MoNi (R-3m)

MoNi was built from MoCu (R-3m; itself made from Mo by substitution) by replacing Cu by Ni.

We optimised the atoms and lattice with plane-wave PBEsol, keeping the symmetry. For comparison we relaxed it with the machine-learned potential PET-OMat-S.

Computing times, on virtual CPUs of a shared Intel Xeon (Granite Rapids) server
Method | k-points | One run
PBEsol | 16×16×16 | 42 s on 1 CPU
r2SCAN | 16×16×16 | 41 s on 1 CPU
PET-OMat-S | n/a | under 1 s on 1 CPU
One run is the wall time to compute the 2-atom cell from scratch, at fixed geometry with those k-points, plus any analysis of its bands, orbitals and charges, which differs between methods.

A machine-learned potential finds that this structure, once disturbed, distorts and gains at least 181 meV per atom. The density of states is a broadened average over interpolated bands, and can be 20% or more from the value at the Fermi level itself. The properties listed below are for a state with no moment on Ni. The Fermi velocity is from interpolated bands, which at times puts it 10 to 20% too low.

The crystal is trigonal (R-3m). Its primitive cell in JSON:
{"lattice_angstrom": [[-2.6402, 0.0, 0.0], [1.3201, -2.2865, 0.0], [1.3201, 0.7622, 4.3169]], "species": ["Ni", "Mo"], "fractional": [[0.0, 0.0, 0.0], [0.0, 0.5, 0.5]]}

Property | PBEsol | PET-OMat-S
Formation energy (eV/atom) | 0.196 | 0.189
Volume per atom (Å³) | 13.03 | 13.46
Density of states at E_F (states/eV per atom) | 1.21 | n/a
Highest phonon at Γ (cm⁻¹) | 240 | 219
Mean Fermi velocity (10⁵ m/s) | 4.2 | n/a

It has no band gap in PBEsol, and the states at the Fermi level are mainly Mo d and Ni d.

At 0 K, PBEsol finds no imaginary vibration at the zone centre, though PET-OMat-S finds it unstable against strain. In PBEsol it is unstable against its elements.